TmFeSi3 (Cmmm)

The starting structure is that of CeNiGe3 (Cmmm), with Ce replaced by Tm, Ni replaced by Fe, and Ge replaced by Si.

VASP relaxed the atoms and the lattice in PBE, with PBE PAW potentials (Si, Fe_pv, Tm_3), a 520 eV cutoff, Gaussian smearing of 0.1 eV and 7×7×7 k-points along the computed cell's own vectors. The spins are collinear and spin–orbit coupling is left out, so no moment has an orbital part. An atom's moment is the part within a sphere round it, so the atoms' moments needn't add up to the cell's.

Computing times, on virtual CPUs of a shared server
Method | k-points | Work | Runs | Total CPU time
PBE (VASP) | 7×7×7 | 1 cell of 10 atoms, relaxed | 7 | 3.3 h
A total includes any relaxation, mostly from another method's geometry, and further runs for band edges, spin states, other properties or references, whose cells and meshes can differ.

The 4f electrons of Tm are frozen in the core, as in Tm³⁺, so no computed moment includes theirs. By Hund's rules the free ion has 7 μB, from spin and orbit together, and a crystal's field can lower that. The PBE formation energy is against the pure elements, each relaxed by the same method, and has no fitted corrections. In a test on known compounds, such values lay typically 0.05 eV per atom from measured enthalpies, and over 0.18 in one case of ten. It doesn't show whether the crystal is stable against other compounds.

Net spin moment of the 10-atom cell, without the 4f electrons of Tm: PBE gives 0.00 μB
Formation energy: PBE gives −0.535 eV/atom
Volume: PBE gives 16.34 Å³ per atom

In PBE the state given has no atom with a moment of 0.1 μB or more, and no gap or one of under 0.1 eV. Its spins started with sizes of 3 μB on Fe. The crystal was first relaxed from a start with parallel spins, and two other patterns of signs were then tried at that geometry. Both ended with much the same moments as the first. An order that wasn't tried may lie lower. The relaxation kept the symmetry of the atoms and their starting spins. Any distortions of under 0.02 Å were then averaged out.

The crystal is orthorhombic, Cmmm (No. 65), with a = 3.937 Å, b = 20.980 Å, c = 3.956 Å. These and the sites are of the conventional cell, and the computed one has 10 atoms.

Element | Site | Position | Spin moment in PBE, without the 4f electrons of Tm (μB)
Si | 4j | 0, 0.0571, 1/2 | 0.00
Si | 4i | 0, 0.2152, 0 | 0.00
Si | 4i | 0, 0.4426, 0 | 0.00
Fe | 4i | 0, 0.1086, 0 | 0.00
Tm | 4j | 0, 0.3304, 1/2 | 0.00